Crystal record: Ta3V2S8 (C2/m)

Ta3V2S8 was derived from V5S8 (C2/m) by replacing 60% of the V by Ta in an ordered pattern.

VASP relaxed the cell in r2SCAN, with PBE PAW potentials (S, V_sv, Ta_pv), a 500 eV cutoff, Gaussian smearing of 0.1 eV. A copy was also relaxed with PBEsol (VASP) and the machine-learned potential PET-OMat-S.

Computing times, on virtual CPUs of a shared Intel Xeon server
Method | k-points | One run
r2SCAN (VASP) | 7×7×6 | not given
r2SCAN (GPAW) | 7×7×6 | 25 min on 8 CPUs
PBEsol (VASP) | 7×7×6 | not given
SCAN+rVV10 (VASP) | 7×7×6 | not given
HSE06 (VASP) | 4×4×4 | not given
PET-OMat-S | n/a | under 1 s on 1 CPU
One run is the wall time to compute the 13-atom cell from scratch, at fixed geometry with those k-points, plus any analysis of its bands, orbitals and charges, which differs between methods.

r2SCAN tends to overstate a metal's moments. The formation energy's elemental references include the S8 molecule. The density of states is a broadened average over interpolated bands, and can be 20% or more from the value at the Fermi level itself. Bulk Ta3V2S8 was computed with parallel spins. At its relaxed geometry under PBEsol, one antiparallel start ends within 15 meV per magnetic atom, so the true order is left open. That test may not hold for r2SCAN, which finds much larger moments.

data_Ta3V2S8
_symmetry_space_group_name_H-M 'C2/m'
_symmetry_Int_Tables_number 12
_cell_length_a 11.414
_cell_length_b 7.054
_cell_length_c 8.158
_cell_angle_alpha 90
_cell_angle_beta 133.28
_cell_angle_gamma 90
loop_
_atom_site_label
_atom_site_fract_x
_atom_site_fract_y
_atom_site_fract_z
S1 0.0213 0 0.3239
S2 0.5603 0 0.3354
S3 0.2085 0.2476 0.1685
Ta1 0 0 0
Ta2 0 0.2888 0.5
V1 0.2749 0 0.0357

At 0 K, PET-OMat-S finds it unstable, with imaginary vibration at the zone centre (down to 113i cm⁻¹).

Method | Formation energy (eV/atom) | Spin moment per atom (μB) | Volume per atom (Å³) | Density of states within 0.4 eV of E_F (states/eV per atom)
r2SCAN | −1.180 | 0.24 | 18.39 | 0.43
PBEsol | −1.039 | 0.08 | 17.19 | 0.64
PET-OMat-S | −0.979 | n/a | 18.09 | n/a

It has no band gap in r2SCAN, and the states at the Fermi level are mainly Ta d and V d.